Monoclinic La2C2IBr from first principles

The starting structure is that of YCI (C2/m), with Y replaced by La and half of the I replaced by Br in one ordered arrangement.

How was it computed?
We optimised the atoms and lattice with plane-wave PBE+D3(BJ) in VASP, keeping the symmetry.

Computing times, on virtual CPUs of a shared server
Method | k-points | One run
PBE+D3(BJ) (VASP) | 10×10×4 | 2.9 min on 2 CPUs
One run is the wall time to compute the 6-atom cell from scratch, at fixed geometry with those k-points, plus any analysis of its bands, orbitals and charges, which differs between methods.

The density of states is a broadened average over interpolated bands, and can be 20% or more from the value at the Fermi level itself. The formation energy's elemental references include the Br2 molecule, diamond-cubic C and the I2 molecule. The k-mesh alone can make changes of about 3% in the density of states, so its trend here is hardly resolved.

Where are the atoms?
data_La2C2IBr
_symmetry_space_group_name_H-M 'Cm'
_symmetry_Int_Tables_number 8
_cell_length_a 7.484
_cell_length_b 4.082
_cell_length_c 10.349
_cell_angle_alpha 90
_cell_angle_beta 94.01
_cell_angle_gamma 90
loop_
_atom_site_label
_atom_site_fract_x
_atom_site_fract_y
_atom_site_fract_z
C1 0.5749 0 0.9734
C2 0.4269 0 0.0363
Br1 0.8246 0 0.3357
I1 0.172 0 0.6457
La1 0.1446 0 0.1515
La2 0.8569 0 0.8575

What does the calculation predict?
Property | PBE+D3(BJ)
Formation energy (eV/atom) | −1.176
Volume per atom (Å³) | 26.28
Density of states at E_F (states/eV per atom) | 0.33

It has no band gap in PBE+D3(BJ), and the states at the Fermi level are mainly La d, C p and La f.